Relaxed structures: TiV5W2

In TiV5W2, one Ti atom in 4 was replaced by Sc or Zr. All runs used one cell of 32 atoms, in which the atoms and the lattice relaxed.

TiV5W2 (I4/mmm), relaxed in r2SCAN+SOC:
{"group": "I4/mmm", "cell": {"a": 6.12, "c": 6.101}, "sites": [["Ti", "2a", 0, 0, 0], ["V", "2b", 0, 0, 0.5], ["V", "8f", 0.25, 0.25, 0.25], ["W", "4c", 0, 0.5, 0]]}

Sc substituting for Ti in TiV5W2 (I4/mmm), 1 in 4, relaxed in r2SCAN:
{"group": "I4/mmm", "cell": {"a": 8.683, "c": 12.234}, "sites": [["Sc", "2a", 0, 0, 0], ["Ti", "2b", 0, 0, 0.5], ["Ti", "4d", 0, 0.5, 0.25], ["V", "4c", 0, 0.5, 0], ["V", "4e", 0, 0, 0.253], ["V", "16n", 0, 0.2498, 0.3749], ["V", "16n", 0, 0.2542, 0.1268], ["W", "8f", 0.25, 0.25, 0.25], ["W", "8h", 0.2489, 0.2489, 0.5]]}

Sc substituting for Ti in TiV5W2 (I4/mmm), 1 in 4, relaxed in PBEsol:
{"group": "I4/mmm", "cell": {"a": 8.619, "c": 12.138}, "sites": [["Sc", "2a", 0, 0, 0], ["Ti", "2b", 0, 0, 0.5], ["Ti", "4d", 0, 0.5, 0.25], ["V", "4c", 0, 0.5, 0], ["V", "4e", 0, 0, 0.2524], ["V", "16n", 0, 0.2496, 0.375], ["V", "16n", 0, 0.2545, 0.1267], ["W", "8f", 0.25, 0.25, 0.25], ["W", "8h", 0.2491, 0.2491, 0.5]]}

Sc substituting for Ti in TiV5W2 (I4/mmm), 1 in 4, relaxed in r2SCAN+SOC:
{"group": "I4/mmm", "cell": {"a": 8.684, "c": 12.224}, "sites": [["Sc", "2a", 0, 0, 0], ["Ti", "2b", 0, 0, 0.5], ["Ti", "4d", 0, 0.5, 0.25], ["V", "4c", 0, 0.5, 0], ["V", "4e", 0, 0, 0.2531], ["V", "16n", 0, 0.2499, 0.375], ["V", "16n", 0, 0.2543, 0.1268], ["W", "8f", 0.25, 0.25, 0.25], ["W", "8h", 0.249, 0.249, 0.5]]}

Zr substituting for Ti in TiV5W2 (I4/mmm), 1 in 4, relaxed in r2SCAN:
{"group": "I4/mmm", "cell": {"a": 8.688, "c": 12.233}, "sites": [["Ti", "2b", 0, 0, 0.5], ["Ti", "4d", 0, 0.5, 0.25], ["V", "4c", 0, 0.5, 0], ["V", "4e", 0, 0, 0.255], ["V", "16n", 0, 0.2492, 0.375], ["V", "16n", 0, 0.2546, 0.1264], ["W", "8f", 0.25, 0.25, 0.25], ["W", "8h", 0.2471, 0.2471, 0.5], ["Zr", "2a", 0, 0, 0]]}

Zr substituting for Ti in TiV5W2 (I4/mmm), 1 in 4, relaxed in PBEsol:
{"group": "I4/mmm", "cell": {"a": 8.624, "c": 12.143}, "sites": [["Ti", "2b", 0, 0, 0.5], ["Ti", "4d", 0, 0.5, 0.25], ["V", "4c", 0, 0.5, 0], ["V", "4e", 0, 0, 0.2546], ["V", "16n", 0, 0.2493, 0.3749], ["V", "16n", 0, 0.2545, 0.1263], ["W", "8f", 0.25, 0.25, 0.25], ["W", "8h", 0.2471, 0.2471, 0.5], ["Zr", "2a", 0, 0, 0]]}

Zr substituting for Ti in TiV5W2 (I4/mmm), 1 in 4, relaxed in r2SCAN+SOC:
{"group": "I4/mmm", "cell": {"a": 8.689, "c": 12.225}, "sites": [["Ti", "2b", 0, 0, 0.5], ["Ti", "4d", 0, 0.5, 0.25], ["V", "4c", 0, 0.5, 0], ["V", "4e", 0, 0, 0.255], ["V", "16n", 0, 0.2492, 0.375], ["V", "16n", 0, 0.2545, 0.1263], ["W", "8f", 0.25, 0.25, 0.25], ["W", "8h", 0.2471, 0.2471, 0.5], ["Zr", "2a", 0, 0, 0]]}
